Trigonal MgHfO3 from first principles

This crystal was derived from MgTiO3 (I4/mcm; itself made from SrTiO3 by substitution) by relaxing it anew from a structure of space group R-3, then replacing Ti by Hf.

How was it computed?
Structure relaxed by PBE in the program VASP. Also run on that structure: r2SCAN (VASP). Relaxed separately: the machine-learned potential MACE-MPA-0.

Computing times, on virtual CPUs of a shared server
Method | k-points | One run
PBE (VASP) | 6×6×6 | 2.3 min on 1 CPU
r2SCAN (VASP) | 6×6×6 | 3.5 min on 2 CPUs
MACE-MPA-0 | n/a | under 1 s on 1 CPU
One run is the wall time to compute the 10-atom cell from scratch, at fixed geometry with those k-points, plus any analysis of its bands, orbitals and charges, which differs between methods.

What does the calculation predict?
Property | PBE | MACE-MPA-0 | r2SCAN
Band gap (eV) | 5.08 | n/a | 5.62
Formation energy (eV/atom) | −3.197 | −3.333 | n/a
Volume per atom (Å³) | 11.69 | 11.81 | n/a
Bulk modulus (GPa) | n/a | 143 | n/a
Highest TO phonon at Γ (cm⁻¹) | 653 | 633 | n/a

In PBE the gap is nearly direct; the valence edge is mainly O p.

What is known of its stability?
At 0 K, PBE finds no imaginary vibration at the zone centre.

Where are the atoms?
data_MgHfO3
_symmetry_space_group_name_H-M 'R-3'
_symmetry_Int_Tables_number 148
_cell_length_a 5.334
_cell_length_b 5.334
_cell_length_c 14.231
_cell_angle_alpha 90
_cell_angle_beta 90
_cell_angle_gamma 120
loop_
_atom_site_label
_atom_site_fract_x
_atom_site_fract_y
_atom_site_fract_z
O1 0.3038 0.0072 0.2483
Mg1 0 0 0.3556
Hf1 0 0 0.1445

Hf has 6 O at 2.03 to 2.18 Å; Mg has 6 O at 2.10 to 2.21 Å.